Relaxed structures: MnFe2CoB2

In MnFe2CoB2, every Co atom was replaced by Ni, Pd or Pt. Each began in the structure of MnFe2CoB2, and the atoms and the lattice relaxed within its symmetry.

MnFe2CoB2 (Cmm2), spin-polarized, relaxed in r2SCAN (GPAW) (doubtful):
{"group": "Cmm2", "cell": {"a": 4.251, "b": 7.244, "c": 7.196}, "sites": [["B", "4c", 0.25, 0.25, 0.5047], ["B", "4c", 0.25, 0.25, 0.9978], ["Co", "4e", 0, 0.3336, 0.7513], ["Fe", "2a", 0, 0, 0.5752], ["Fe", "2b", 0, 0.5, 0.4249], ["Fe", "4e", 0, 0.1662, 0.2491], ["Mn", "2a", 0, 0, 0.9062], ["Mn", "2b", 0, 0.5, 0.088]]}

MnFe2PtB2 (Cmm2), spin-polarized, unstable to distortion according to a learned potential, relaxed in r2SCAN (GPAW) (doubtful):
{"group": "Cmm2", "cell": {"a": 4.485, "b": 7.629, "c": 7.295}, "sites": [["B", "4c", 0.25, 0.25, 0.0134], ["B", "4c", 0.25, 0.25, 0.4881], ["Fe", "2a", 0, 0, 0.5637], ["Fe", "2b", 0, 0.5, 0.4209], ["Fe", "4e", 0, 0.1642, 0.2492], ["Mn", "2a", 0, 0, 0.9171], ["Mn", "2b", 0, 0.5, 0.0944], ["Pt", "4e", 0, 0.3331, 0.7512]]}

MnFe2PdB2 (Cmm2), held on the lattice of MnFe2CoB2, spin-polarized, relaxed in PBEsol (VASP):
{"group": "Cmm2", "cell": {"a": 4.104, "b": 7.12, "c": 6.992}, "sites": [["B", "4c", 0.25, 0.25, 0.017], ["B", "4c", 0.25, 0.25, 0.4835], ["Fe", "2a", 0, 0, 0.5737], ["Fe", "2b", 0, 0.5, 0.4051], ["Fe", "4e", 0, 0.1613, 0.2504], ["Mn", "2a", 0, 0, 0.9248], ["Mn", "2b", 0, 0.5, 0.0958], ["Pd", "4e", 0, 0.3348, 0.7494]]}
